Relaxed structures: In3Ga4AlSe8

The amount of Hg in In3Ga4AlSe8 was varied, by putting it in place of one Ga atom (site 1 of 4) in cells of 48 and 16 atoms. In each cell the atoms and the lattice relaxed.

Hg substituting for Ga (site 1 of 4) in In3Ga4AlSe8 (P3m1), 8.33% Hg, spin-polarized, relaxed in PBE+D3(BJ) (VASP):
{"group": "P31m", "cell": {"a": 6.727, "c": 32.143}, "sites": [["Al", "3c", 0, 0.6665, 0.9612], ["Ga", "2b", "1/3", "2/3", 0.1982], ["Ga", "3c", 0, 0.3333, 0.718], ["Ga", "3c", 0, 0.3333, 0.7942], ["Ga", "3c", 0, 0.6668, 0.0386], ["Hg", "1a", 0, 0, 0.2056], ["In", "1a", 0, 0, 0.2889], ["In", "2b", "1/3", "2/3", 0.2802], ["In", "3c", 0, 0.6666, 0.4605], ["In", "3c", 0, 0.6668, 0.5471], ["Se", "1a", 0, 0, 0.4179], ["Se", "1a", 0, 0, 0.5899], ["Se", "2b", "1/3", "2/3", 0.4179], ["Se", "2b", "1/3", "2/3", 0.5899], ["Se", "3c", 0, 0.3332, 0.9274], ["Se", "3c", 0, 0.3334, 0.0737], ["Se", "3c", 0, 0.6485, 0.1647], ["Se", "3c", 0, 0.6539, 0.3258], ["Se", "3c", 0, 0.6667, 0.6831], ["Se", "3c", 0, 0.6667, 0.8293]]}

Hg substituting for Ga (site 1 of 4) in In3Ga4AlSe8 (P3m1), 25% Hg, spin-polarized, relaxed in PBE+D3(BJ) (VASP):
16
Lattice="3.8849 0 0 -1.9425 3.3645 0 0 0 32.3267" pbc="T T T"
Ga 0 0 1.203
Se 1.942 1.121 2.336
Se 0 0 5.073
Hg 0 2.243 6.543
In 0 2.243 9.235
Se 0 0 10.614
Se 0 2.243 13.567
In 0 0 14.933
In 0 0 17.717
Se 0 2.243 19.095
Se 0 0 22.099
Ga 1.942 1.121 23.219
Ga 1.942 1.121 25.669
Se 0 0 26.8
Se 1.942 1.121 29.955
Al 0 0 31.04
